Relaxed structures: NbWSiC3

Biaxial strain was applied to NbWSiC3 in the (10-10) plane. Positive strain is tensile. Indices refer to the conventional cell of the ordered crystal (P3m1). The atoms and the rest of the lattice relaxed, so that the only stress is the imposed one.

NbWSiC3 (P3m1), relaxed in LDA (GPAW):
{"group": "P3m1", "cell": {"a": 3.146, "c": 8.389}, "sites": [["C", "1a", 0, 0, 0.0145], ["C", "1b", "1/3", "2/3", 0.309], ["C", "1c", "2/3", "1/3", 0.6624], ["Nb", "1c", "2/3", "1/3", 0.4167], ["Si", "1b", "1/3", "2/3", 0.0817], ["W", "1a", 0, 0, 0.7656]]}

NbWSiC3 (P3m1), relaxed in r2SCAN+SOC (our DFT code):
{"group": "P3m1", "cell": {"a": 3.185, "c": 8.47}, "sites": [["C", "1a", 0, 0, 0.0154], ["C", "1b", "1/3", "2/3", 0.3075], ["C", "1c", "2/3", "1/3", 0.6635], ["Nb", "1c", "2/3", "1/3", 0.4164], ["Si", "1b", "1/3", "2/3", 0.0819], ["W", "1a", 0, 0, 0.7652]]}

NbWSiC3 (P3m1), relaxed in r2SCAN-L (VASP):
{"group": "P3m1", "cell": {"a": 3.185, "c": 8.515}, "sites": [["C", "1a", 0, 0, 0.0164], ["C", "1b", "1/3", "2/3", 0.307], ["C", "1c", "2/3", "1/3", 0.6621], ["Nb", "1c", "2/3", "1/3", 0.4163], ["Si", "1b", "1/3", "2/3", 0.0824], ["W", "1a", 0, 0, 0.7658]]}

NbWSiC3 (P3m1), relaxed in HSE06 (our DFT code):
{"group": "P3m1", "cell": {"a": 3.169, "c": 8.458}, "sites": [["C", "1a", 0, 0, 0.0156], ["C", "1b", "1/3", "2/3", 0.3085], ["C", "1c", "2/3", "1/3", 0.6622], ["Nb", "1c", "2/3", "1/3", 0.4164], ["Si", "1b", "1/3", "2/3", 0.0818], ["W", "1a", 0, 0, 0.7654]]}

NbWSiC3 (P3m1), -1.6% biaxial strain in the (10-10) plane, relaxed in r2SCAN (our DFT code):
{"group": "Cm", "cell": {"a": 5.583, "b": 3.134, "c": 8.335, "beta": 90.01}, "sites": [["C", "2a", 0.0032, 0, 0.0162], ["C", "2a", 0.1705, 0.5, 0.6637], ["C", "2a", 0.3313, 0, 0.3078], ["Nb", "2a", 0.162, 0.5, 0.4158], ["Si", "2a", 0.334, 0, 0.0815], ["W", "2a", 0.499, 0.5, 0.765]]}

NbWSiC3 (P3m1), -1.6% biaxial strain in the (10-10) plane, relaxed in PBEsol (our DFT code):
{"group": "Cm", "cell": {"a": 5.554, "b": 3.115, "c": 8.328, "beta": 90.12}, "sites": [["C", "2a", 0.0034, 0, 0.9841], ["C", "2a", 0.1718, 0.5, 0.3372], ["C", "2a", 0.3306, 0, 0.6919], ["Nb", "2a", 0.1609, 0.5, 0.5838], ["Si", "2a", 0.3335, 0, 0.9189], ["W", "2a", 0.4997, 0.5, 0.2341]]}

NbWSiC3 (P3m1), -1.6% biaxial strain in the (10-10) plane, relaxed in r2SCAN+SOC (our DFT code):
{"group": "Cm", "cell": {"a": 5.584, "b": 3.134, "c": 8.335, "beta": 90.0}, "sites": [["C", "2a", 0.0031, 0, 0.016], ["C", "2a", 0.1703, 0.5, 0.6639], ["C", "2a", 0.3316, 0, 0.3077], ["Nb", "2a", 0.1623, 0.5, 0.4159], ["Si", "2a", 0.3339, 0, 0.0815], ["W", "2a", 0.4988, 0.5, 0.765]]}

NbWSiC3 (P3m1), -1.6% biaxial strain in the (10-10) plane, relaxed in r2SCAN-L (VASP):
{"group": "Cm", "cell": {"a": 5.583, "b": 3.134, "c": 8.378, "beta": 90.02}, "sites": [["C", "2a", 0.003, 0, 0.9829], ["C", "2a", 0.1708, 0.5, 0.3376], ["C", "2a", 0.3311, 0, 0.6929], ["Nb", "2a", 0.1619, 0.5, 0.5842], ["Si", "2a", 0.3338, 0, 0.9181], ["W", "2a", 0.4993, 0.5, 0.2344]]}

NbWSiC3 (P3m1), -1.6% biaxial strain in the (10-10) plane, relaxed in HSE06 (our DFT code):
{"group": "Cm", "cell": {"a": 5.553, "b": 3.118, "c": 8.324, "beta": 90.01}, "sites": [["C", "2a", 0.003, 0, 0.9838], ["C", "2a", 0.1706, 0.5, 0.3375], ["C", "2a", 0.3313, 0, 0.6914], ["Nb", "2a", 0.1621, 0.5, 0.5841], ["Si", "2a", 0.3337, 0, 0.9184], ["W", "2a", 0.4993, 0.5, 0.2347]]}

NbWSiC3 (P3m1), -1.6% biaxial strain in the (10-10) plane, relaxed in LDA (SIESTA):
{"group": "Cm", "cell": {"a": 5.542, "b": 3.107, "c": 8.313, "beta": 90.16}, "sites": [["C", "2a", 0.0036, 0, 0.985], ["C", "2a", 0.1722, 0.5, 0.3364], ["C", "2a", 0.3305, 0, 0.6924], ["Nb", "2a", 0.1605, 0.5, 0.5832], ["Si", "2a", 0.3335, 0, 0.9189], ["W", "2a", 0.4997, 0.5, 0.2341]]}

NbWSiC3 (P3m1), -0.8% biaxial strain in the (10-10) plane, relaxed in r2SCAN (our DFT code):
{"group": "Cm", "cell": {"a": 5.549, "b": 3.16, "c": 8.403, "beta": 90.02}, "sites": [["C", "2a", 0.0014, 0, 0.0158], ["C", "2a", 0.1687, 0.5, 0.6636], ["C", "2a", 0.3323, 0, 0.3076], ["Nb", "2a", 0.1645, 0.5, 0.4161], ["Si", "2a", 0.3335, 0, 0.0817], ["W", "2a", 0.4997, 0.5, 0.7652]]}

NbWSiC3 (P3m1), -0.8% biaxial strain in the (10-10) plane, relaxed in PBEsol (our DFT code):
{"group": "Cm", "cell": {"a": 5.518, "b": 3.141, "c": 8.395, "beta": 90.05}, "sites": [["C", "2a", 0.0017, 0, 0.9845], ["C", "2a", 0.1692, 0.5, 0.3374], ["C", "2a", 0.332, 0, 0.692], ["Nb", "2a", 0.1639, 0.5, 0.5835], ["Si", "2a", 0.3334, 0, 0.9186], ["W", "2a", 0.4999, 0.5, 0.2339]]}

NbWSiC3 (P3m1), -0.8% biaxial strain in the (10-10) plane, relaxed in r2SCAN+SOC (our DFT code):
{"group": "Cm", "cell": {"a": 5.549, "b": 3.16, "c": 8.402, "beta": 90.0}, "sites": [["C", "2a", 0.0015, 0, 0.0157], ["C", "2a", 0.1685, 0.5, 0.6637], ["C", "2a", 0.3325, 0, 0.3076], ["Nb", "2a", 0.1645, 0.5, 0.4162], ["Si", "2a", 0.3336, 0, 0.0817], ["W", "2a", 0.4995, 0.5, 0.7651]]}

NbWSiC3 (P3m1), -0.8% biaxial strain in the (10-10) plane, relaxed in r2SCAN-L (VASP):
{"group": "Cm", "cell": {"a": 5.549, "b": 3.16, "c": 8.446, "beta": 90.03}, "sites": [["C", "2a", 0.0015, 0, 0.9833], ["C", "2a", 0.1688, 0.5, 0.3377], ["C", "2a", 0.3322, 0, 0.693], ["Nb", "2a", 0.1643, 0.5, 0.5839], ["Si", "2a", 0.3336, 0, 0.9178], ["W", "2a", 0.4997, 0.5, 0.2343]]}

NbWSiC3 (P3m1), -0.8% biaxial strain in the (10-10) plane, relaxed in HSE06 (our DFT code):
{"group": "Cm", "cell": {"a": 5.518, "b": 3.143, "c": 8.392, "beta": 90.0}, "sites": [["C", "2a", 0.0014, 0, 0.9841], ["C", "2a", 0.1687, 0.5, 0.3377], ["C", "2a", 0.3322, 0, 0.6915], ["Nb", "2a", 0.1643, 0.5, 0.5838], ["Si", "2a", 0.3335, 0, 0.9183], ["W", "2a", 0.5, 0.5, 0.2346]]}

NbWSiC3 (P3m1), -0.8% biaxial strain in the (10-10) plane, relaxed in LDA (SIESTA):
{"group": "Cm", "cell": {"a": 5.504, "b": 3.132, "c": 8.381, "beta": 90.06}, "sites": [["C", "2a", 0.0017, 0, 0.9855], ["C", "2a", 0.1694, 0.5, 0.3367], ["C", "2a", 0.3319, 0, 0.6925], ["Nb", "2a", 0.1637, 0.5, 0.5828], ["Si", "2a", 0.3334, 0, 0.9186], ["W", "2a", 0.4999, 0.5, 0.2339]]}

NbWSiC3 (P3m1), +0.8% biaxial strain in the (10-10) plane, relaxed in r2SCAN (our DFT code):
{"group": "Cm", "cell": {"a": 5.487, "b": 3.211, "c": 8.538, "beta": 90.01}, "sites": [["C", "2a", 0.0014, 0, 0.0152], ["C", "2a", 0.1658, 0.5, 0.3076], ["C", "2a", 0.335, 0, 0.6633], ["Nb", "2a", 0.3313, 0, 0.4165], ["Si", "2a", 0.167, 0.5, 0.082], ["W", "2a", 0.4994, 0.5, 0.7653]]}

NbWSiC3 (P3m1), +0.8% biaxial strain in the (10-10) plane, relaxed in PBEsol (our DFT code):
{"group": "Cm", "cell": {"a": 5.451, "b": 3.191, "c": 8.531, "beta": 90.05}, "sites": [["C", "2a", 0.0016, 0, 0.9852], ["C", "2a", 0.1654, 0.5, 0.6921], ["C", "2a", 0.3357, 0, 0.3377], ["Nb", "2a", 0.3307, 0, 0.583], ["Si", "2a", 0.1668, 0.5, 0.9183], ["W", "2a", 0.4998, 0.5, 0.2337]]}

NbWSiC3 (P3m1), +0.8% biaxial strain in the (10-10) plane, relaxed in r2SCAN+SOC (our DFT code):
{"group": "Cm", "cell": {"a": 5.486, "b": 3.211, "c": 8.538, "beta": 90.0}, "sites": [["C", "2a", 0.0014, 0, 0.0151], ["C", "2a", 0.1658, 0.5, 0.3075], ["C", "2a", 0.335, 0, 0.6634], ["Nb", "2a", 0.3313, 0, 0.4166], ["Si", "2a", 0.167, 0.5, 0.0821], ["W", "2a", 0.4995, 0.5, 0.7652]]}

NbWSiC3 (P3m1), +0.8% biaxial strain in the (10-10) plane, relaxed in r2SCAN-L (VASP):
{"group": "Cm", "cell": {"a": 5.486, "b": 3.211, "c": 8.582, "beta": 90.01}, "sites": [["C", "2a", 0.0013, 0, 0.9839], ["C", "2a", 0.1655, 0.5, 0.693], ["C", "2a", 0.3355, 0, 0.338], ["Nb", "2a", 0.331, 0, 0.5835], ["Si", "2a", 0.1669, 0.5, 0.9175], ["W", "2a", 0.4998, 0.5, 0.2342]]}

NbWSiC3 (P3m1), +0.8% biaxial strain in the (10-10) plane, relaxed in HSE06 (our DFT code):
{"group": "Cm", "cell": {"a": 5.46, "b": 3.194, "c": 8.527, "beta": 90.01}, "sites": [["C", "2a", 0.0014, 0, 0.9847], ["C", "2a", 0.1655, 0.5, 0.6914], ["C", "2a", 0.3352, 0, 0.3379], ["Nb", "2a", 0.3311, 0, 0.5833], ["Si", "2a", 0.1669, 0.5, 0.9181], ["W", "2a", 0.4999, 0.5, 0.2346]]}

NbWSiC3 (P3m1), +0.8% biaxial strain in the (10-10) plane, relaxed in LDA (SIESTA):
{"group": "Cm", "cell": {"a": 5.434, "b": 3.182, "c": 8.516, "beta": 90.04}, "sites": [["C", "2a", 0.0016, 0, 0.9863], ["C", "2a", 0.1654, 0.5, 0.6926], ["C", "2a", 0.3358, 0, 0.3371], ["Nb", "2a", 0.3306, 0, 0.5823], ["Si", "2a", 0.1668, 0.5, 0.9182], ["W", "2a", 0.4998, 0.5, 0.2336]]}

NbWSiC3 (P3m1), +1.6% biaxial strain in the (10-10) plane, relaxed in r2SCAN (our DFT code):
{"group": "Cm", "cell": {"a": 5.457, "b": 3.236, "c": 8.606, "beta": 90.01}, "sites": [["C", "2a", 0.0028, 0, 0.0149], ["C", "2a", 0.1649, 0.5, 0.3077], ["C", "2a", 0.3366, 0, 0.6633], ["Nb", "2a", 0.3293, 0, 0.4167], ["Si", "2a", 0.1673, 0.5, 0.0821], ["W", "2a", 0.499, 0.5, 0.7653]]}

NbWSiC3 (P3m1), +1.6% biaxial strain in the (10-10) plane, relaxed in PBEsol (our DFT code):
{"group": "Cm", "cell": {"a": 5.419, "b": 3.217, "c": 8.599, "beta": 90.11}, "sites": [["C", "2a", 0.0032, 0, 0.9855], ["C", "2a", 0.164, 0.5, 0.6921], ["C", "2a", 0.3382, 0, 0.3377], ["Nb", "2a", 0.328, 0, 0.5827], ["Si", "2a", 0.1669, 0.5, 0.9182], ["W", "2a", 0.4998, 0.5, 0.2337]]}

NbWSiC3 (P3m1), +1.6% biaxial strain in the (10-10) plane, relaxed in LDA (GPAW):
{"group": "Cm", "cell": {"a": 5.384, "b": 3.196, "c": 8.523, "beta": 90.07}, "sites": [["C", "2a", 0.0032, 0, 0.9861], ["C", "2a", 0.1642, 0.5, 0.6911], ["C", "2a", 0.3379, 0, 0.3377], ["Nb", "2a", 0.3283, 0, 0.5827], ["Si", "2a", 0.1669, 0.5, 0.9181], ["W", "2a", 0.4996, 0.5, 0.2342]]}

NbWSiC3 (P3m1), +1.6% biaxial strain in the (10-10) plane, relaxed in r2SCAN+SOC (our DFT code):
{"group": "Cm", "cell": {"a": 5.457, "b": 3.236, "c": 8.606, "beta": 90.0}, "sites": [["C", "2a", 0.0028, 0, 0.0148], ["C", "2a", 0.1649, 0.5, 0.3076], ["C", "2a", 0.3367, 0, 0.6634], ["Nb", "2a", 0.3293, 0, 0.4168], ["Si", "2a", 0.1673, 0.5, 0.0822], ["W", "2a", 0.4991, 0.5, 0.7652]]}

NbWSiC3 (P3m1), +1.6% biaxial strain in the (10-10) plane, relaxed in r2SCAN-L (VASP):
{"group": "Cm", "cell": {"a": 5.457, "b": 3.236, "c": 8.65, "beta": 90.01}, "sites": [["C", "2a", 0.1627, 0.5, 0.662], ["C", "2a", 0.3355, 0, 0.3071], ["C", "2a", 0.4974, 0.5, 0.0159], ["Nb", "2a", 0.1711, 0.5, 0.4167], ["Si", "2a", 0.3329, 0, 0.0826], ["W", "2a", 0.0005, 0, 0.7658]]}

NbWSiC3 (P3m1), +1.6% biaxial strain in the (10-10) plane, relaxed in HSE06 (our DFT code):
{"group": "Cm", "cell": {"a": 5.432, "b": 3.219, "c": 8.595, "beta": 90.01}, "sites": [["C", "2a", 0.1632, 0.5, 0.338], ["C", "2a", 0.3355, 0, 0.6913], ["C", "2a", 0.4973, 0.5, 0.9849], ["Nb", "2a", 0.1709, 0.5, 0.5831], ["Si", "2a", 0.3329, 0, 0.9181], ["W", "2a", 0.0002, 0, 0.2346]]}

NbWSiC3 (P3m1), +1.6% biaxial strain in the (10-10) plane, other dimensions held, relaxed in r2SCAN (our DFT code):
{"group": "Cm", "cell": {"a": 5.517, "b": 3.236, "c": 8.606, "beta": 90.0}, "sites": [["C", "2a", 0.0016, 0, 0.0146], ["C", "2a", 0.1657, 0.5, 0.3082], ["C", "2a", 0.3352, 0, 0.6638], ["Nb", "2a", 0.3311, 0, 0.4165], ["Si", "2a", 0.167, 0.5, 0.0822], ["W", "2a", 0.4994, 0.5, 0.7647]]}

NbWSiC3 (P3m1), +1.6% biaxial strain in the (10-10) plane, other dimensions held, relaxed in PBEsol (our DFT code):
{"group": "Cm", "cell": {"a": 5.484, "b": 3.217, "c": 8.599, "beta": 90.0}, "sites": [["C", "2a", 0.0017, 0, 0.0141], ["C", "2a", 0.1655, 0.5, 0.3086], ["C", "2a", 0.3356, 0, 0.6628], ["Nb", "2a", 0.3308, 0, 0.417], ["Si", "2a", 0.1669, 0.5, 0.0818], ["W", "2a", 0.4996, 0.5, 0.7656]]}

NbWSiC3 (P3m1), +1.6% biaxial strain in the (10-10) plane, other dimensions held, relaxed in r2SCAN+SOC (our DFT code):
{"group": "Cm", "cell": {"a": 5.517, "b": 3.236, "c": 8.606, "beta": 90.0}, "sites": [["C", "2a", 0.0015, 0, 0.0145], ["C", "2a", 0.1658, 0.5, 0.3081], ["C", "2a", 0.3352, 0, 0.6639], ["Nb", "2a", 0.3311, 0, 0.4166], ["Si", "2a", 0.167, 0.5, 0.0822], ["W", "2a", 0.4994, 0.5, 0.7646]]}

NbWSiC3 (P3m1), +1.6% biaxial strain in the (10-10) plane, other dimensions held, relaxed in r2SCAN-L (VASP):
{"group": "Cm", "cell": {"a": 5.517, "b": 3.236, "c": 8.651, "beta": 90.0}, "sites": [["C", "2a", 0.0014, 0, 0.0155], ["C", "2a", 0.1656, 0.5, 0.3076], ["C", "2a", 0.3354, 0, 0.6625], ["Nb", "2a", 0.331, 0, 0.4165], ["Si", "2a", 0.1669, 0.5, 0.0827], ["W", "2a", 0.4995, 0.5, 0.7652]]}

NbWSiC3 (P3m1), +1.6% biaxial strain in the (10-10) plane, other dimensions held, relaxed in HSE06 (our DFT code):
{"group": "Cm", "cell": {"a": 5.488, "b": 3.219, "c": 8.595, "beta": 90.0}, "sites": [["C", "2a", 0.1647, 0.5, 0.3375], ["C", "2a", 0.3345, 0, 0.6908], ["C", "2a", 0.4985, 0.5, 0.9853], ["Nb", "2a", 0.1691, 0.5, 0.5833], ["Si", "2a", 0.3331, 0, 0.9181], ["W", "2a", 0.0002, 0, 0.2351]]}

NbWSiC3 (P3m1), +1.6% biaxial strain in the (10-10) plane, other dimensions held, relaxed in LDA (SIESTA):
{"group": "Cm", "cell": {"a": 5.468, "b": 3.208, "c": 8.584, "beta": 90.0}, "sites": [["C", "2a", 0.1643, 0.5, 0.3365], ["C", "2a", 0.3346, 0, 0.6918], ["C", "2a", 0.4983, 0.5, 0.987], ["Nb", "2a", 0.1694, 0.5, 0.5823], ["Si", "2a", 0.3331, 0, 0.9181], ["W", "2a", 0.0004, 0, 0.2342]]}
